Computed properties of MnFePdNi (P2/m)

The starting structure is that of NiFe (P4/mmm), with 1/2 of the Fe replaced by Mn and 1/2 of the Ni replaced by Pd in one ordered arrangement.

We optimised the atoms and lattice with plane-wave PBEsol in our DFT code, keeping the symmetry. For comparison we relaxed it with the machine-learned potential SevenNet-0 and r2SCAN (our DFT code).

Computing times, on virtual CPUs of a shared AMD EPYC server
Method | k-points | One run
PBEsol (our DFT code) | 8×13×8 | 71 s on 1 CPU
r2SCAN (our DFT code) | 8×13×8 | 67 s on 1 CPU
TM (VASP) | 8×13×8 | not given
SevenNet-0 | n/a | under 1 s on 1 CPU
PBEsol+DMFT (w2dynamics) | 16×10×10 | not given
One run is the wall time to compute the 4-atom cell from scratch, at fixed geometry with those k-points, plus any analysis of its bands, orbitals and charges, which differs between methods. DMFT's k-points and times are for primitive cells, which can have fewer atoms, and one run covers its bands and all the iterations of its loop.

The formation energy's elemental references include antiferromagnetic fcc Mn. The density of states is a broadened average over interpolated bands, and can be 20% or more from the value at the Fermi level itself. Bulk MnFePdNi was computed with parallel spins. At its relaxed geometry under PBEsol, the lower of two antiparallel starts ends about 65 meV per magnetic atom lower, so the moment, gap and stability given are not the ground state's.

The crystal is monoclinic (P2/m). Its primitive cell in POSCAR format:
MnFePdNi
1.0
4.4334 0 0.0648
0 2.6663 0
-1.392 0 4.2126
Mn Fe Ni Pd
1 1 1 1
Direct
0.5 0 0.5
0 0 0
0 0.5 0.5
0.5 0.5 0

Property | PBEsol | SevenNet-0 | r2SCAN
Formation energy (eV/atom) | 0.053 | −0.035 | −0.153
Spin moment per atom (μB) | 1.81 | n/a | 2.06
Volume per atom (Å³) | 12.51 | 13.01 | 13.25
Bulk modulus (GPa) | 173 | 158 | 154
Density of states at E_F (states/eV per atom) | 0.85 | n/a | 0.61
Shear modulus (GPa) | 78 | 45 | 62

It has no band gap in PBEsol, and the states at the Fermi level are mainly Fe d and Mn d. The hybrid HSE06 in our DFT code has no result, as it relaxes the parent to another structure. The hybrid HISS in our DFT code has no result, as it relaxes the crystal to another structure. Dynamical mean-field theory (PBEsol+DMFT in w2dynamics; U = 6.6 eV and J = 0.82 eV on Fe d; U = 6 eV and J = 0.76 eV on Mn d; U = 8.5 eV and J = 0.93 eV on Ni d; U = 5.1 eV and J = 0.7 eV on Pd d) describes the paramagnet at 600 K. Such results depend on U and J. The paramagnet is a bad metal, in which d electrons of Mn and Fe scatter too strongly to form quasiparticles, so it has no mass enhancement. It has unscreened d moments of up to 3.6 μB.

At 0 K, PBEsol finds no imaginary vibration at the zone centre, though SevenNet-0 finds it unstable, with imaginary vibration at the zone centre (down to 86i cm⁻¹). In PBEsol it is unstable against its elements.